Relaxed structures: USi3

In USi3, one U atom in 8 was replaced by Sr, Zr or Lu. All runs used one cell of 32 atoms, in which the atoms and the lattice relaxed.

USi3 (Pm-3m), relaxed in TM (VASP):
{"group": "Pm-3m", "cell": {"a": 3.968}, "sites": [["Si", "3c", 0, 0.5, 0.5], ["U", "1a", 0, 0, 0]]}

Sr substituting for U in USi3 (Pm-3m), 1 in 8, relaxed in r2SCAN (our DFT code):
{"group": "Pm-3m", "cell": {"a": 8.073}, "sites": [["Si", "12i", 0, 0.2535, 0.2535], ["Si", "12j", 0.2503, 0.2503, 0.5], ["Sr", "1a", 0, 0, 0], ["U", "1b", 0.5, 0.5, 0.5], ["U", "3c", 0, 0.5, 0.5], ["U", "3d", 0, 0, 0.5]]}

Sr substituting for U in USi3 (Pm-3m), 1 in 8, relaxed in PBEsol (our DFT code):
{"group": "Pm-3m", "cell": {"a": 8.018}, "sites": [["Si", "12i", 0, 0.2526, 0.2526], ["Si", "12j", 0.2503, 0.2503, 0.5], ["Sr", "1a", 0, 0, 0], ["U", "1b", 0.5, 0.5, 0.5], ["U", "3c", 0, 0.5, 0.5], ["U", "3d", 0, 0, 0.5]]}

Sr substituting for U in USi3 (Pm-3m), 1 in 8, relaxed in HSE06 (our DFT code):
{"group": "Pm-3m", "cell": {"a": 8.029}, "sites": [["Si", "12i", 0, 0.2529, 0.2529], ["Si", "12j", 0.2502, 0.2502, 0.5], ["Sr", "1a", 0, 0, 0], ["U", "1b", 0.5, 0.5, 0.5], ["U", "3c", 0, 0.5, 0.5], ["U", "3d", 0, 0, 0.5]]}

Zr substituting for U in USi3 (Pm-3m), 1 in 8, relaxed in r2SCAN (our DFT code):
{"group": "Pm-3m", "cell": {"a": 8.001}, "sites": [["Si", "12i", 0, 0.2486, 0.2486], ["Si", "12j", 0.2504, 0.2504, 0.5], ["U", "1b", 0.5, 0.5, 0.5], ["U", "3c", 0, 0.5, 0.5], ["U", "3d", 0, 0, 0.5], ["Zr", "1a", 0, 0, 0]]}

Zr substituting for U in USi3 (Pm-3m), 1 in 8, relaxed in PBEsol (our DFT code):
{"group": "Pm-3m", "cell": {"a": 7.958}, "sites": [["Si", "12i", 0, 0.2487, 0.2487], ["Si", "12j", 0.2504, 0.2504, 0.5], ["U", "1b", 0.5, 0.5, 0.5], ["U", "3c", 0, 0.5, 0.5], ["U", "3d", 0, 0, 0.5], ["Zr", "1a", 0, 0, 0]]}

Zr substituting for U in USi3 (Pm-3m), 1 in 8, relaxed in TM (VASP):
{"group": "Pm-3m", "cell": {"a": 7.925}, "sites": [["Si", "12i", 0, 0.2489, 0.2489], ["Si", "12j", 0.2504, 0.2504, 0.5], ["U", "1b", 0.5, 0.5, 0.5], ["U", "3c", 0, 0.5, 0.5], ["U", "3d", 0, 0, 0.5], ["Zr", "1a", 0, 0, 0]]}

Zr substituting for U in USi3 (Pm-3m), 1 in 8, relaxed in HSE06 (our DFT code):
{"group": "Pm-3m", "cell": {"a": 7.966}, "sites": [["Si", "12i", 0, 0.2485, 0.2485], ["Si", "12j", 0.2503, 0.2503, 0.5], ["U", "1b", 0.5, 0.5, 0.5], ["U", "3c", 0, 0.5, 0.5], ["U", "3d", 0, 0, 0.5], ["Zr", "1a", 0, 0, 0]]}

Lu substituting for U in USi3 (Pm-3m), 1 in 8, relaxed in r2SCAN (our DFT code):
{"group": "Pm-3m", "cell": {"a": 8.017}, "sites": [["Lu", "1a", 0, 0, 0], ["Si", "12i", 0, 0.2496, 0.2496], ["Si", "12j", 0.2503, 0.2503, 0.5], ["U", "1b", 0.5, 0.5, 0.5], ["U", "3c", 0, 0.5, 0.5], ["U", "3d", 0, 0, 0.5]]}

Lu substituting for U in USi3 (Pm-3m), 1 in 8, relaxed in PBEsol (our DFT code):
{"group": "Pm-3m", "cell": {"a": 7.972}, "sites": [["Lu", "1a", 0, 0, 0], ["Si", "12i", 0, 0.2494, 0.2494], ["Si", "12j", 0.2504, 0.2504, 0.5], ["U", "1b", 0.5, 0.5, 0.5], ["U", "3c", 0, 0.5, 0.5], ["U", "3d", 0, 0, 0.5]]}

Lu substituting for U in USi3 (Pm-3m), 1 in 8, relaxed in LDA+SOC (our DFT code):
{"group": "Pm-3m", "cell": {"a": 7.937}, "sites": [["Lu", "1a", 0, 0, 0], ["Si", "12i", 0, 0.249, 0.249], ["Si", "12j", 0.2503, 0.2503, 0.5], ["U", "1b", 0.5, 0.5, 0.5], ["U", "3c", 0, 0.5, 0.5], ["U", "3d", 0, 0, 0.5]]}

Lu substituting for U in USi3 (Pm-3m), 1 in 8, relaxed in TM (VASP):
{"group": "Pm-3m", "cell": {"a": 7.941}, "sites": [["Lu", "1a", 0, 0, 0], ["Si", "12i", 0, 0.2496, 0.2496], ["Si", "12j", 0.2503, 0.2503, 0.5], ["U", "1b", 0.5, 0.5, 0.5], ["U", "3c", 0, 0.5, 0.5], ["U", "3d", 0, 0, 0.5]]}

Lu substituting for U in USi3 (Pm-3m), 1 in 8, relaxed in HSE06 (our DFT code):
{"group": "Pm-3m", "cell": {"a": 7.984}, "sites": [["Lu", "1a", 0, 0, 0], ["Si", "12i", 0, 0.25, 0.25], ["Si", "12j", 0.2502, 0.2502, 0.5], ["U", "1b", 0.5, 0.5, 0.5], ["U", "3c", 0, 0.5, 0.5], ["U", "3d", 0, 0, 0.5]]}
